Relaxed structures from a DFT study of Y on Si's site in ZrSiO4 (I41/amd)

They can include metastable forms and reference structures, such as a clean host or a free molecule. Learned potentials proposed many of the starting structures, and made any amorphous part.

A periodic cell (O168Si41YZr42, charge -1), relaxed in r2SCAN:
252
Lattice="-13.2452 0 5.988 -6.6226 -13.2452 0 3.3113 3.3113 14.9701" pbc="T T T"
O -4.548 -8.275 0.305
Si -3.326 -4.979 0.746
O -6.619 -12.802 0.977
O -9.92 -12.812 1.825
O -3.345 -6.21 1.812
O -3.322 -3.761 1.819
Y -6.179 -11.171 2.234
Si -6.633 -4.954 2.236
Zr -3.297 -1.648 2.242
O -5.471 -8.514 2.606
O -7.884 -8.265 2.667
O -5.397 -1.652 2.674
O -1.22 -1.648 2.661
O -12.026 -11.586 3.327
O -7.848 -4.968 3.315
O -5.412 -4.965 3.306
O -7.825 -11.573 3.505
Si -6.657 -8.308 3.72
Zr -9.946 -4.975 3.742
Zr -3.321 -4.972 3.731
Si -6.616 -1.658 3.746
Zr -9.821 -11.597 3.77
O -3.373 -7.084 4.146
O -9.949 -9.5 4.16
O -9.954 -7.059 4.171
O -9.936 -2.877 4.163
O -3.311 -2.89 4.166
O -3.306 -0.453 4.174
O -13.257 -9.495 4.819
O -6.595 -9.535 4.791
O -13.26 -7.062 4.822
O -6.589 -7.079 4.774
O -6.616 -2.885 4.808
O -6.632 -0.443 4.822
O -0.103 -0.525 4.904
Zr -13.231 -11.592 5.233
Si -9.944 -8.286 5.232
Zr -6.631 -4.977 5.221
Si -9.938 -1.663 5.244
Si -3.315 -1.671 5.241
Zr -6.608 -11.673 5.314
Zr -13.253 -4.953 5.257
O -4.541 -4.976 5.646
O -2.1 -4.987 5.647
O -17.815 -11.557 5.694
O -15.352 -11.553 5.693
O -11.166 -11.59 5.681
O -11.158 -4.973 5.664
O -8.72 -4.976 5.659
O -8.722 -11.616 5.751
O -15.365 -8.335 6.324
O -11.158 -8.288 6.315
O -8.716 -8.29 6.296
O -4.531 -8.299 6.329
O -11.153 -1.672 6.314
O -8.713 -1.677 6.306
O -4.542 -1.662 6.306
O -2.113 -1.696 6.335
Zr -13.252 -8.286 6.73
Zr -6.624 -8.309 6.723
Si -9.939 -4.974 6.733
Si -3.321 -4.975 6.715
Zr -6.63 -1.664 6.734
Zr -13.25 -1.55 6.705
Si -16.575 -11.621 6.751
Si -9.964 -11.596 6.764
O -6.641 -6.208 7.132
O -6.635 -3.766 7.14
O -13.239 -10.374 7.166
O -6.65 -10.372 7.193
O -13.261 -6.2 7.161
O -13.249 -3.748 7.159
O -6.62 0.429 7.163
O 0.006 0.404 7.213
O -9.959 -10.373 7.834
O -9.941 -6.199 7.799
O -3.319 -6.19 7.787
O -9.939 -3.759 7.81
O -3.327 -3.754 7.786
O -9.923 0.396 7.805
O -3.344 0.43 7.836
O -16.783 -10.437 7.869
Si -13.233 -11.598 8.235
Zr -16.582 -8.301 8.229
Zr -9.943 -8.286 8.231
Zr -3.312 -8.275 8.245
Si -13.257 -4.965 8.22
Si -6.642 -4.988 8.207
Zr -9.941 -1.664 8.244
Zr -3.32 -1.652 8.229
Si 0.009 1.649 8.252
O -7.854 -8.28 8.647
O -7.839 -1.681 8.64
O -14.492 -8.31 8.655
O -12.044 -8.289 8.654
O -5.41 -8.283 8.656
O -5.408 -1.655 8.652
O -1.223 -1.676 8.662
O -12.018 -1.614 8.691
O -14.442 -11.591 9.311
O -12.013 -11.597 9.311
O -14.48 -4.992 9.293
O -12.038 -4.992 9.297
O -7.857 -4.982 9.288
O -5.419 -4.985 9.269
O -1.214 1.643 9.32
O 1.239 1.665 9.307
Si -13.265 -8.298 9.724
Si -6.636 -8.283 9.721
Zr -9.95 -4.983 9.723
Zr -3.32 -4.946 9.677
Si -13.259 -1.664 9.736
Si -6.629 -1.659 9.721
Si 0.001 -1.662 9.727
Zr -3.304 1.655 9.738
O -18.431 -12.042 9.769
Zr -16.505 -11.647 9.902
O -9.951 -7.069 10.148
O -3.305 -7.038 10.139
O -3.33 -2.851 10.124
O -16.552 -9.512 10.168
O -9.941 -9.501 10.161
O -9.949 -2.915 10.17
O -9.782 -0.495 10.193
O -3.31 -0.423 10.156
O -13.251 -9.512 10.804
O -6.642 -9.503 10.792
O -13.268 -7.077 10.791
O -6.646 -7.059 10.787
O -13.244 -2.92 10.774
O -6.633 -2.879 10.786
O -6.629 -0.443 10.801
O 0.002 -0.442 10.796
Si -16.571 -8.289 11.23
Si -9.952 -8.28 11.228
Si -3.315 -8.259 11.211
Zr -13.25 -4.987 11.207
Zr -6.637 -4.97 11.199
Si -3.315 -1.647 11.217
Zr -6.589 1.647 11.23
Zr 0.004 1.647 11.224
Si -9.911 -1.704 11.25
O -2.083 -4.839 11.545
O -11.165 -4.99 11.645
O -8.729 -4.988 11.644
O -4.543 -4.894 11.573
O 2.091 1.61 11.632
O -15.279 -11.609 11.725
O -4.521 1.662 11.659
O -2.088 1.655 11.654
O -17.736 -11.487 11.874
O -4.562 -8.255 12.248
O -15.343 -8.27 12.292
O -11.172 -8.283 12.296
O -8.736 -8.273 12.301
O -11.147 -1.653 12.302
O -8.708 -1.711 12.338
O -4.536 -1.638 12.287
O -2.092 -1.647 12.284
Si -3.299 -4.887 12.609
Zr -13.254 -8.291 12.723
Zr -6.656 -8.288 12.712
Si -9.947 -4.98 12.719
Zr -13.254 -1.689 12.728
Zr -6.623 -1.661 12.723
Zr -0.001 -1.663 12.721
Si -3.3 1.667 12.729
Si -9.854 1.67 12.829
O -6.652 -10.394 13.12
O -13.238 -6.206 13.133
O -6.622 -6.181 13.137
O -13.239 -3.77 13.129
O -6.678 -3.745 13.103
O -0.002 0.421 13.147
O -13.224 -10.376 13.16
O -6.594 0.427 13.16
O -3.218 -6.141 13.573
O -3.327 -3.69 13.714
O -9.93 -10.361 13.8
O -9.954 -6.197 13.793
O -9.953 -3.761 13.793
O -3.306 0.447 13.796
O -16.42 -10.358 13.888
O -9.858 0.426 13.863
Zr -3.396 -8.26 14.14
Zr -9.948 -8.276 14.234
Si -13.242 -4.987 14.201
Si -6.672 -4.946 14.191
Zr -9.931 -1.67 14.24
Zr -3.315 -1.621 14.214
Si -6.599 1.648 14.231
Si -0.007 1.648 14.212
O -5.49 -8.38 14.55
O -14.466 -8.274 14.646
O -12.034 -8.285 14.649
O -12.022 -1.675 14.648
O -5.404 -1.665 14.644
O -1.23 -1.653 14.639
O -7.883 -8.275 14.666
O -7.838 -1.668 14.656
O -5.463 -4.817 15.248
O -14.469 -4.979 15.253
O -12.032 -4.979 15.285
O -7.881 -4.983 15.273
O -7.806 1.642 15.316
O 1.209 1.65 15.281
O -5.38 1.656 15.301
O -1.224 1.656 15.289
Zr -3.371 -4.919 15.54
Si -13.251 -8.284 15.723
Si -6.628 -8.293 15.708
O -3.763 -6.842 15.683
Zr -9.947 -4.979 15.72
Si -6.619 -1.662 15.724
Zr -9.909 1.647 15.749
Zr -3.301 1.672 15.73
O -9.939 -2.891 16.149
O -3.313 -2.849 16.128
O -3.32 -0.414 16.145
O -16.567 -9.491 16.154
O -9.949 -9.494 16.156
O -9.96 -7.06 16.154
O -9.936 -0.457 16.157
O -13.245 -9.501 16.797
O -13.253 -7.059 16.787
O -6.582 -7.053 16.753
O -13.234 -2.879 16.788
O -6.644 -2.871 16.806
O -6.608 -0.438 16.792
Si -9.934 -8.276 17.236
Zr -13.246 -4.967 17.192
Zr -6.632 -4.975 17.2
Si -9.94 -1.673 17.226
Zr -6.611 1.652 17.221
O -11.161 -4.967 17.641
O -8.724 -4.969 17.64
O -8.708 1.619 17.626
O -4.527 1.657 17.648
O -15.335 -8.284 18.258
O -11.167 -8.279 18.302
O -11.161 -1.669 18.294
O -8.721 -1.667 18.296
Zr -13.264 -8.274 18.721
Si -9.941 -4.966 18.714
Si -9.936 1.621 18.691
O -13.268 -6.182 19.111
O -13.243 -3.751 19.138
O -6.63 2.88 19.152
O -9.953 2.87 19.692
O -9.935 0.422 19.775
Si -13.259 -4.978 20.2
O -12.039 -1.676 20.637

A periodic cell (O168Si41YZr42, charge +1), relaxed in r2SCAN:
252
Lattice="-13.2452 0 5.988 -6.6226 -13.2452 0 3.3113 3.3113 14.9701" pbc="T T T"
O -4.547 -8.295 0.31
Si -3.322 -4.968 0.743
O -7.063 -12.642 1.637
O -10.031 -12.818 1.779
O -3.333 -6.199 1.809
O -3.333 -3.761 1.827
Y -5.817 -10.818 2.227
Si -6.625 -4.926 2.238
Zr -3.33 -1.669 2.243
O -5.45 -8.445 2.578
O -7.876 -8.169 2.617
O -1.237 -1.75 2.714
O -5.412 -1.642 2.674
O -7.678 -12.014 2.866
O -12.001 -11.578 3.319
O -7.837 -4.964 3.321
O -5.41 -4.974 3.316
Zr -9.895 -11.622 3.64
Si -6.671 -8.311 3.681
Zr -3.314 -4.967 3.739
Zr -9.939 -4.957 3.754
Si -6.627 -1.645 3.751
O -9.885 -9.513 4.107
O -3.354 -7.084 4.148
O -3.304 -0.45 4.137
O -9.945 -7.06 4.157
O -3.34 -2.887 4.169
O -9.958 -2.843 4.193
O -6.634 -9.733 4.483
O -13.244 -9.489 4.808
O -6.578 -7.163 4.81
O -13.244 -7.048 4.82
O -6.619 -2.876 4.811
O -6.629 -0.424 4.823
O -0.081 -0.518 4.908
Zr -13.21 -11.579 5.248
Si -9.909 -8.304 5.199
Zr -6.623 -4.975 5.218
Zr -13.244 -4.926 5.246
Si -3.31 -1.658 5.23
Zr -6.439 -11.725 5.296
Si -9.963 -1.627 5.275
O -8.635 -11.611 5.501
O -11.099 -11.585 5.618
O -2.095 -4.978 5.647
O -15.446 -11.546 5.651
O -11.153 -4.953 5.67
O -8.711 -4.973 5.654
O -4.538 -4.981 5.65
O -18.038 -11.599 6.067
O -15.351 -8.322 6.317
O -11.125 -8.31 6.283
O -8.67 -8.305 6.257
O -4.54 -8.323 6.318
O -8.722 -1.661 6.322
O -2.092 -1.691 6.307
O -4.532 -1.63 6.298
O -11.171 -1.604 6.37
Si -9.829 -11.587 6.638
Zr -13.228 -8.266 6.712
Si -9.928 -4.968 6.733
Si -3.314 -4.964 6.717
Zr -6.625 -1.654 6.732
Si -16.575 -11.641 6.799
Zr -6.607 -8.274 6.763
Zr -13.281 -1.624 6.84
O -13.232 -10.368 7.139
O -6.583 -10.36 7.137
O -13.247 -6.173 7.149
O -6.632 -6.193 7.137
O -6.625 -3.754 7.129
O -6.615 0.454 7.141
O -13.245 -3.722 7.174
O 0.073 0.431 7.204
O -9.826 -10.371 7.729
O -3.203 0.451 7.735
O -9.921 -6.204 7.784
O -3.316 -6.178 7.793
O -9.932 -3.754 7.811
O -3.316 -3.735 7.78
O -16.687 -10.42 7.905
O -9.813 0.402 7.866
Si -13.189 -11.58 8.224
Si -6.55 -11.561 8.242
Zr -16.527 -8.261 8.23
Zr -9.921 -8.29 8.196
Si -13.25 -4.961 8.231
Si -6.633 -4.965 8.208
Zr -3.298 -1.627 8.204
Zr -3.287 -8.255 8.261
Zr -9.914 -1.668 8.269
O -14.458 -8.294 8.644
O -12.02 -8.29 8.627
O -7.825 -8.27 8.637
O -7.816 -1.67 8.64
O -5.388 -1.617 8.637
O -5.389 -8.258 8.666
O -1.199 -1.652 8.656
O -12.033 -1.616 8.703
O -14.379 -11.57 9.325
O -11.945 -11.58 9.261
O -14.475 -4.981 9.294
O -12.026 -4.98 9.294
O -7.848 -4.962 9.285
O -5.409 -4.963 9.266
O -1.155 1.685 9.3
O 1.285 1.707 9.325
O -18.381 -12.043 9.718
Zr -9.865 -11.575 9.675
Si -13.23 -8.292 9.713
Si -6.617 -8.26 9.729
Zr -9.939 -4.985 9.722
Zr -3.314 -4.915 9.678
Si -6.602 -1.633 9.718
Si 0.018 -1.636 9.735
Si -13.259 -1.681 9.768
Zr -16.409 -11.672 9.926
O -9.924 -9.496 10.112
O -9.942 -7.067 10.124
O -3.313 -2.82 10.115
O -3.289 -0.392 10.116
O -16.554 -9.518 10.171
O -3.265 -7.002 10.164
O -9.941 -2.91 10.175
O -9.761 -0.501 10.215
O -13.224 -9.505 10.793
O -6.618 -9.476 10.803
O -13.245 -7.071 10.779
O -6.636 -7.034 10.786
O -13.212 -2.919 10.812
O -6.61 -2.852 10.782
O -6.606 -0.416 10.798
O 0.031 -0.412 10.8
Si -16.567 -8.294 11.232
Si -9.946 -8.282 11.197
Si -3.276 -8.212 11.246
Zr -13.239 -4.987 11.218
Zr -6.634 -4.939 11.193
Si -3.3 -1.606 11.198
Zr -6.529 1.662 11.236
Zr 0.035 1.674 11.242
Si -9.895 -1.712 11.269
O -11.156 -4.981 11.644
O -8.722 -4.972 11.641
O -4.54 -4.856 11.568
O -2.076 -4.816 11.558
O -4.482 1.684 11.634
O -2.054 1.679 11.633
O -15.228 -11.592 11.746
O 2.114 1.755 11.729
O -17.664 -11.524 11.87
O -15.341 -8.264 12.297
O -11.162 -8.284 12.272
O -8.729 -8.27 12.27
O -4.536 -8.205 12.274
O -11.13 -1.641 12.318
O -4.52 -1.593 12.273
O -2.079 -1.6 12.27
O -8.69 -1.704 12.351
Si -3.302 -4.831 12.601
Zr -13.244 -8.282 12.711
Zr -6.661 -8.265 12.696
Si -9.94 -4.96 12.719
Zr -6.607 -1.633 12.725
Zr 0.006 -1.645 12.725
Si -3.268 1.696 12.708
Zr -13.234 -1.693 12.75
Si -9.795 1.679 12.861
O -6.65 -10.366 13.148
O -13.233 -6.2 13.135
O -6.613 -6.159 13.129
O -13.231 -3.765 13.141
O -6.68 -3.718 13.096
O -13.21 -10.359 13.17
O 0.028 0.443 13.154
O -6.577 0.451 13.173
O -3.255 -6.076 13.593
O -3.323 -3.639 13.706
O -9.91 -10.338 13.786
O -9.948 -6.18 13.789
O -9.943 -3.743 13.798
O -3.291 0.481 13.785
O -16.408 -10.339 13.908
O -9.82 0.444 13.896
Zr -9.945 -8.256 14.205
Zr -3.454 -8.097 14.179
Si -13.236 -4.983 14.208
Si -6.68 -4.922 14.177
Zr -3.307 -1.568 14.201
Si -6.593 1.669 14.248
Si 0.002 1.663 14.226
Zr -9.911 -1.645 14.256
O -5.49 -8.359 14.555
O -14.45 -8.259 14.646
O -12.017 -8.268 14.636
O -7.884 -8.233 14.623
O -5.39 -1.636 14.65
O -1.222 -1.639 14.632
O -12.004 -1.657 14.659
O -7.825 -1.631 14.667
O -5.469 -4.788 15.233
O -14.46 -4.97 15.262
O -12.026 -4.968 15.292
O -7.878 -4.966 15.271
O -1.223 1.642 15.29
O -5.374 1.678 15.315
O 1.206 1.662 15.323
O -7.797 1.668 15.351
Zr -3.395 -4.832 15.53
Si -13.229 -8.265 15.708
Si -6.653 -8.284 15.68
O -3.784 -6.795 15.75
Zr -9.945 -4.953 15.717
Si -6.606 -1.627 15.732
Zr -3.304 1.696 15.722
Zr -9.887 1.693 15.811
O -9.931 -9.475 16.147
O -3.295 -2.808 16.115
O -16.522 -9.442 16.183
O -9.938 -7.037 16.15
O -9.925 -2.855 16.161
O -9.927 -0.402 16.202
O -3.315 -0.382 16.153
O -6.593 -7.059 16.744
O -13.218 -9.472 16.802
O -13.226 -7.046 16.783
O -13.226 -2.854 16.797
O -6.641 -2.84 16.81
O -6.599 -0.411 16.814
Si -9.913 -8.257 17.216
Zr -13.242 -4.939 17.194
Zr -6.633 -4.939 17.179
Si -9.93 -1.639 17.241
Zr -6.614 1.67 17.252
O -11.159 -4.953 17.645
O -8.715 -4.956 17.636
O -4.543 1.689 17.664
O -8.708 1.754 17.729
O -11.128 -8.262 18.303
O -15.318 -8.238 18.339
O -11.148 -1.642 18.315
O -8.715 -1.633 18.317
Zr -13.215 -8.26 18.666
Si -9.933 -4.95 18.709
Si -9.928 1.763 18.82
O -13.292 -6.195 19.124
O -13.238 -3.748 19.142
O -6.651 2.928 19.19
O -9.931 0.502 19.843
O -9.956 2.96 19.951
Si -13.258 -4.978 20.202
O -12.025 -1.651 20.647

A periodic cell (O168Si41YZr42, charge +3), relaxed in r2SCAN:
252
Lattice="-13.2452 0 5.988 -6.6226 -13.2452 0 3.3113 3.3113 14.9701" pbc="T T T"
O -4.587 -8.402 0.367
Si -3.308 -4.953 0.739
O -7.239 -10.467 0.963
O -9.972 -12.805 1.816
O -3.329 -6.185 1.808
O -3.29 -3.745 1.82
O -7.409 -11.793 1.91
Y -5.479 -10.511 2.196
Zr -3.319 -1.654 2.237
Si -6.615 -4.883 2.255
O -5.453 -8.299 2.619
O -7.859 -8.208 2.626
O -1.182 -1.591 2.624
O -5.397 -1.637 2.672
O -7.827 -11.51 3.177
O -12.05 -11.581 3.322
O -7.833 -4.945 3.316
O -5.391 -4.947 3.312
Zr -10.009 -11.591 3.705
Si -6.678 -8.227 3.738
Zr -9.93 -4.969 3.745
Si -6.617 -1.643 3.744
Zr -3.306 -4.947 3.754
O -9.928 -9.503 4.117
O -3.311 -7.079 4.15
O -3.284 -2.863 4.149
O -3.289 -0.431 4.149
O -9.941 -7.068 4.155
O -9.932 -2.865 4.171
O -6.56 -9.572 4.639
O -13.269 -9.529 4.812
O -13.25 -7.101 4.816
O -6.62 -7.059 4.824
O -6.609 -2.868 4.811
O -6.622 -0.425 4.818
O -0.052 -0.46 4.851
Si -9.918 -8.298 5.213
Zr -13.239 -5.028 5.217
Zr -6.62 -4.947 5.246
Si -3.293 -1.648 5.231
Zr -6.47 -11.659 5.28
Zr -13.242 -11.609 5.257
Si -9.934 -1.654 5.252
O -8.659 -11.589 5.538
O -15.453 -11.615 5.614
O -11.127 -11.59 5.646
O -2.092 -4.966 5.648
O -11.157 -4.983 5.665
O -8.711 -4.976 5.653
O -4.524 -4.966 5.65
O -18.072 -11.615 6.154
O -15.368 -8.306 6.324
O -11.136 -8.318 6.288
O -8.678 -8.312 6.261
O -4.538 -8.301 6.304
O -11.152 -1.663 6.335
O -8.706 -1.675 6.314
O -2.078 -1.678 6.307
O -4.521 -1.649 6.293
Si -9.849 -11.598 6.668
Zr -13.216 -8.316 6.714
Si -9.928 -4.993 6.728
Si -3.306 -4.967 6.728
Zr -6.606 -1.668 6.738
Si -16.541 -11.694 6.785
Zr -6.607 -8.28 6.753
Zr -13.227 -1.848 6.769
O -6.567 -10.376 7.141
O -13.247 -6.242 7.149
O -13.261 -10.397 7.151
O -6.615 -6.196 7.156
O -13.243 -3.82 7.167
O -6.615 -3.759 7.15
O -6.629 0.432 7.152
O 0.062 0.428 7.175
O -3.225 0.431 7.749
O -9.848 -10.385 7.753
O -9.917 -6.223 7.785
O -3.306 -6.191 7.791
O -9.938 -3.777 7.805
O -3.31 -3.749 7.801
O -16.536 -10.425 7.852
O -9.798 0.371 7.868
Si -13.196 -11.607 8.239
Zr -9.909 -8.307 8.207
Zr -3.293 -8.277 8.226
Zr -16.438 -8.198 8.244
Si -13.243 -5.051 8.243
Si -6.619 -4.977 8.229
Zr -3.291 -1.653 8.215
Si 0.067 1.66 8.237
Zr -9.889 -1.709 8.255
O -12.004 -8.315 8.633
O -7.818 -8.291 8.633
O -12.025 -1.607 8.637
O -5.381 -1.645 8.646
O -14.43 -8.301 8.658
O -5.382 -8.281 8.659
O -7.811 -1.692 8.656
O -1.199 -1.669 8.658
O -14.384 -11.597 9.344
O -11.953 -11.604 9.271
O -14.471 -5.014 9.293
O -12.02 -5.016 9.294
O -7.841 -4.975 9.297
O -5.401 -4.976 9.298
O -1.161 1.655 9.294
O 1.277 1.665 9.322
O -18.44 -11.907 9.597
Si -13.198 -8.303 9.73
Si -6.61 -8.284 9.722
Zr -9.928 -5.011 9.722
Zr -3.317 -4.95 9.711
Si -6.592 -1.664 9.73
Si 0.016 -1.667 9.738
Si -13.235 -1.64 9.732
Zr -3.246 1.645 9.685
Zr -16.395 -11.727 9.924
O -16.619 -9.524 10.122
O -9.919 -9.517 10.122
O -9.935 -7.086 10.128
O -3.266 -7.04 10.141
O -3.286 -0.43 10.125
O -9.944 -2.931 10.16
O -3.303 -2.87 10.152
O -9.828 -0.523 10.206
O -13.214 -9.521 10.798
O -6.616 -9.503 10.794
O -13.231 -7.076 10.788
O -6.633 -7.066 10.791
O -13.233 -2.892 10.761
O -6.595 -2.882 10.799
O -6.604 -0.444 10.805
O 0.031 -0.449 10.811
Si -16.572 -8.31 11.213
Si -9.948 -8.302 11.199
Si -3.273 -8.253 11.201
Zr -13.238 -4.981 11.222
Zr -6.632 -4.972 11.214
Si -3.298 -1.639 11.209
Zr -6.524 1.64 11.245
Zr 0.032 1.64 11.231
Si -9.91 -1.743 11.264
O -11.157 -4.988 11.641
O -8.718 -4.991 11.646
O -4.542 -4.963 11.645
O -4.478 1.663 11.634
O -2.051 1.657 11.628
O -15.242 -11.618 11.736
O -2.099 -4.962 11.654
O 2.118 1.711 11.72
O -17.671 -11.597 11.807
O -4.525 -8.245 12.249
O -15.341 -8.318 12.27
O -11.162 -8.295 12.275
O -8.733 -8.289 12.274
O -11.144 -1.676 12.312
O -8.697 -1.725 12.335
O -4.514 -1.621 12.29
O -2.083 -1.63 12.29
Zr -13.245 -8.292 12.709
Zr -6.683 -8.306 12.685
Si -9.941 -4.978 12.715
Si -3.325 -4.932 12.704
Zr -13.237 -1.682 12.738
Zr -6.611 -1.663 12.727
Zr 0.004 -1.674 12.73
Si -3.262 1.686 12.703
Si -9.821 1.643 12.838
O -6.644 -10.398 13.124
O -13.256 -6.2 13.138
O -13.246 -3.764 13.133
O -6.648 -3.756 13.125
O -13.208 -10.38 13.162
O -6.624 -6.21 13.153
O -6.573 0.425 13.167
O 0.029 0.411 13.159
O -9.906 -10.351 13.783
O -9.947 -6.195 13.787
O -3.339 -6.129 13.821
O -9.945 -3.763 13.795
O -3.325 -3.691 13.769
O -3.277 0.474 13.783
O -16.456 -10.37 13.874
O -9.838 0.414 13.879
Zr -3.437 -8.232 14.068
Zr -9.949 -8.269 14.198
Si -13.256 -4.98 14.211
Si -6.676 -4.97 14.194
Zr -9.917 -1.674 14.249
Zr -3.303 -1.56 14.184
Si -6.591 1.648 14.238
Si 0.02 1.644 14.215
O -5.473 -8.445 14.544
O -14.457 -8.278 14.626
O -12.022 -8.281 14.63
O -7.877 -8.278 14.622
O -1.221 -1.645 14.646
O -12.008 -1.677 14.658
O -7.823 -1.664 14.657
O -5.379 -1.663 14.653
O -14.47 -4.968 15.291
O -12.042 -4.973 15.29
O -7.873 -4.972 15.286
O -5.448 -4.9 15.263
O -7.801 1.644 15.332
O -5.372 1.657 15.308
O -1.195 1.654 15.296
O 1.246 1.659 15.293
Zr -3.435 -4.723 15.64
Si -13.24 -8.282 15.691
Si -6.65 -8.303 15.677
Zr -9.965 -4.971 15.703
Si -6.605 -1.656 15.723
Zr -3.296 1.698 15.712
Zr -9.891 1.654 15.784
O -9.933 -9.485 16.138
O -9.95 -7.048 16.139
O -9.929 -2.887 16.149
O -3.295 -2.789 16.131
O -3.302 -0.377 16.14
O -16.508 -9.486 16.16
O -9.924 -0.436 16.194
O -6.631 -7.064 16.733
O -13.233 -9.494 16.781
O -13.242 -7.068 16.775
O -13.245 -2.885 16.807
O -6.615 -2.875 16.797
O -6.608 -0.44 16.802
Si -9.94 -8.266 17.198
Zr -13.265 -4.965 17.21
Zr -6.68 -4.962 17.197
Si -9.929 -1.675 17.229
Zr -6.606 1.641 17.228
O -11.189 -4.988 17.65
O -8.741 -4.988 17.636
O -8.697 1.707 17.709
O -4.531 1.684 17.655
O -15.337 -8.254 18.334
O -11.152 -8.281 18.281
O -11.145 -1.698 18.307
O -8.71 -1.686 18.304
Zr -13.192 -8.291 18.626
Si -9.961 -4.999 18.704
Si -9.916 1.691 18.786
O -13.306 -6.247 19.159
O -13.299 -3.788 19.174
O -6.662 2.908 19.176
O -9.916 0.422 19.81
O -9.925 2.887 19.939
Si -13.297 -5.024 20.228
O -12.015 -1.674 20.639
